Y4P4Te3Se (Cm)

This crystal was modelled from YPSe (P21/m) by replacing 75% of the Se by Te in an ordered pattern.

We optimised the atoms and lattice with plane-wave PBEsol in GPAW, keeping the symmetry. We then ran MGGAC (VASP) on the result. For comparison we relaxed it with the machine-learned potential PET-MAD-S 1.6 and r2SCAN (VASP).

Computing times, on virtual CPUs of a shared Intel Xeon server
Method | k-points | One run
PBEsol (GPAW) | 6×6×4 | 2.8 min on 4 CPUs
r2SCAN (VASP) | 6×6×4 | not given
MGGAC (VASP) | 6×6×4 | not given
HSE06 (VASP) | 4×4×2 | not given
PET-MAD-S 1.6 | n/a | under 1 s on 1 CPU
One run is the wall time to compute the 12-atom cell from scratch, at fixed geometry with those k-points, plus any analysis of its bands, orbitals and charges, which differs between methods.

The formation energy's elemental references include orthorhombic P. MGGAC is a meta-GGA whose exchange comes from a model hole and depends on the kinetic energy density alone. The density of states is a broadened average over interpolated bands, and can be 20% or more from the value at the Fermi level itself.

The crystal is monoclinic (Cm). Its primitive cell in fractional coordinates:
a, b, c = 5.515, 5.515, 9.565 Å; α, β, γ = 105.58°, 105.58°, 88.33°
P 0.708 0.9588 0.9903
P 0.2088 0.458 0.9903
P 0.7877 0.5377 0.0056
P 0.2902 0.0402 0.0065
Te 0.1944 0.4443 0.38
Te 0.6943 0.9444 0.38
Te 0.3056 0.0556 0.6183
Se 0.8173 0.5673 0.6416
Y 0.362 0.6129 0.7487
Y 0.8629 0.112 0.7487
Y 0.1338 0.8838 0.2429
Y 0.6349 0.3849 0.2471

Formation energy (eV/atom): PBEsol gives −1.248, PET-MAD-S 1.6 gives −1.374, r2SCAN gives −1.349
Volume per atom (Å³): PBEsol gives 22.47, PET-MAD-S 1.6 gives 23.91, r2SCAN gives 24.07
Bulk modulus (GPa): PET-MAD-S 1.6 gives 59
Density of states within 0.4 eV of E_F (states/eV per atom): PBEsol gives 0.26, r2SCAN gives 0.25, MGGAC gives 0.22

It has no band gap in PBEsol.

At 0 K, PET-MAD-S 1.6 finds no imaginary vibration in a supercell of 48 atoms. Its PBEsol energy of mixing from YPSe and YPTe in the P21/m structure is +21 meV/atom.